Relaxed structures: TiMnAl2

In TiMnAl2, one Mn atom in 8 was replaced by Fe, Cu or Re. All runs used one cell of 32 atoms, in which the atoms and the lattice relaxed.

TiMnAl2 (P4/mmm), spin-polarized, relaxed in PBEsol:
{"group": "P4/mmm", "cell": {"a": 2.772, "c": 7.403}, "sites": [["Al", "2h", 0.5, 0.5, 0.2742], ["Mn", "1b", 0, 0, 0.5], ["Ti", "1a", 0, 0, 0]]}

TiMnAl2 (P4/mmm), spin-polarized, relaxed in r2SCAN (doubtful):
{"group": "P4/mmm", "cell": {"a": 2.802, "c": 7.614}, "sites": [["Al", "2h", 0.5, 0.5, 0.2665], ["Mn", "1b", 0, 0, 0.5], ["Ti", "1a", 0, 0, 0]]}

TiMnAl2 (P4/mmm), spin-polarized, relaxed in HSE06 (doubtful):
{"group": "P4/mmm", "cell": {"a": 2.809, "c": 7.948}, "sites": [["Al", "2h", 0.5, 0.5, 0.2588], ["Mn", "1b", 0, 0, 0.5], ["Ti", "1a", 0, 0, 0]]}

Fe substituting for Mn in TiMnAl2 (P4/mmm), 1 in 8, spin-polarized, relaxed in PBEsol:
{"group": "I4/mmm", "cell": {"a": 7.832, "c": 14.807}, "sites": [["Al", "16n", 0, 0.2485, 0.3871], ["Al", "16n", 0, 0.2506, 0.1127], ["Fe", "2b", 0, 0, 0.5], ["Mn", "2a", 0, 0, 0], ["Mn", "4c", 0, 0.5, 0], ["Mn", "8h", 0.2491, 0.2491, 0.5], ["Ti", "4d", 0, 0.5, 0.25], ["Ti", "4e", 0, 0, 0.2485], ["Ti", "8f", 0.25, 0.25, 0.25]]}

Cu substituting for Mn in TiMnAl2 (P4/mmm), 1 in 8, spin-polarized, relaxed in PBEsol:
{"group": "I4/mmm", "cell": {"a": 7.858, "c": 14.746}, "sites": [["Al", "16n", 0, 0.2503, 0.3867], ["Al", "16n", 0, 0.2512, 0.1124], ["Cu", "2b", 0, 0, 0.5], ["Mn", "2a", 0, 0, 0], ["Mn", "4c", 0, 0.5, 0], ["Mn", "8h", 0.2499, 0.2499, 0.5], ["Ti", "4d", 0, 0.5, 0.25], ["Ti", "4e", 0, 0, 0.2462], ["Ti", "8f", 0.25, 0.25, 0.25]]}

Cu substituting for Mn in TiMnAl2 (P4/mmm), 1 in 8, spin-polarized, relaxed in r2SCAN (doubtful):
{"group": "I4/mmm", "cell": {"a": 7.928, "c": 15.147}, "sites": [["Al", "16n", 0, 0.2489, 0.3835], ["Al", "16n", 0, 0.251, 0.1157], ["Cu", "2b", 0, 0, 0.5], ["Mn", "2a", 0, 0, 0], ["Mn", "4c", 0, 0.5, 0], ["Mn", "8h", 0.2491, 0.2491, 0.5], ["Ti", "4d", 0, 0.5, 0.25], ["Ti", "4e", 0, 0, 0.2458], ["Ti", "8f", 0.25, 0.25, 0.25]]}

Cu substituting for Mn in TiMnAl2 (P4/mmm), 1 in 8, spin-polarized, relaxed in HSE06 (doubtful):
{"group": "I4/mmm", "cell": {"a": 7.943, "c": 15.82}, "sites": [["Al", "16n", 0, 0.2486, 0.3798], ["Al", "16n", 0, 0.2512, 0.1208], ["Cu", "2b", 0, 0, 0.5], ["Mn", "2a", 0, 0, 0], ["Mn", "4c", 0, 0.5, 0], ["Mn", "8h", 0.2479, 0.2479, 0.5], ["Ti", "4d", 0, 0.5, 0.25], ["Ti", "4e", 0, 0, 0.2488], ["Ti", "8f", 0.25, 0.25, 0.25]]}

Re substituting for Mn in TiMnAl2 (P4/mmm), 1 in 8, spin-polarized, relaxed in PBEsol:
{"group": "I4/mmm", "cell": {"a": 7.868, "c": 14.875}, "sites": [["Al", "16n", 0, 0.2487, 0.1139], ["Al", "16n", 0, 0.2525, 0.3861], ["Mn", "2a", 0, 0, 0], ["Mn", "4c", 0, 0.5, 0], ["Mn", "8h", 0.2463, 0.2463, 0], ["Re", "2b", 0, 0, 0.5], ["Ti", "4d", 0, 0.5, 0.25], ["Ti", "4e", 0, 0, 0.2528], ["Ti", "8f", 0.25, 0.25, 0.25]]}

Re substituting for Mn in TiMnAl2 (P4/mmm), 1 in 8, spin-polarized, relaxed in r2SCAN (doubtful):
{"group": "I4/mmm", "cell": {"a": 7.945, "c": 15.185}, "sites": [["Al", "16n", 0, 0.2482, 0.1176], ["Al", "16n", 0, 0.2505, 0.3841], ["Mn", "2a", 0, 0, 0], ["Mn", "4c", 0, 0.5, 0], ["Mn", "8h", 0.2471, 0.2471, 0], ["Re", "2b", 0, 0, 0.5], ["Ti", "4d", 0, 0.5, 0.25], ["Ti", "4e", 0, 0, 0.2548], ["Ti", "8f", 0.25, 0.25, 0.25]]}
